Relaxed structures: N2SeS2O2

In N2SeS2O2, every N atom was replaced by P or As. Each began in the structure of N2SeS2O2, and the atoms and the lattice relaxed within its symmetry.

N2SeS2O2 (C2/c), relaxed in r2SCAN+D3(BJ) (VASP):
{"group": "C2/c", "cell": {"a": 16.087, "b": 4.42, "c": 6.92, "beta": 98.17}, "sites": [["N", "8f", 0.0745, 0.0882, 0.1934], ["O", "8f", 0.1786, 0.4787, 0.0968], ["S", "8f", 0.1582, 0.1596, 0.1236], ["Se", "4e", 0, 0.3718, 0.25]]}

N2SeS2O2 (C2/c), relaxed in rev-vdW-DF2 (VASP):
{"group": "C2/c", "cell": {"a": 16.117, "b": 4.408, "c": 6.97, "beta": 98.27}, "sites": [["N", "8f", 0.075, 0.0797, 0.1958], ["O", "8f", 0.1791, 0.4733, 0.094], ["S", "8f", 0.1591, 0.1501, 0.1238], ["Se", "4e", 0, 0.3709, 0.25]]}

P2SeS2O2 (C2/c), relaxed in rev-vdW-DF2 (VASP):
{"group": "C2/c", "cell": {"a": 15.486, "b": 4.844, "c": 7.776, "beta": 109.82}, "sites": [["O", "8f", 0.172, 0.4841, 0.1218], ["P", "8f", 0.062, 0.0092, 0.6489], ["S", "8f", 0.1698, 0.2077, 0.5834], ["Se", "4e", 0, 0.3765, 0.75]]}
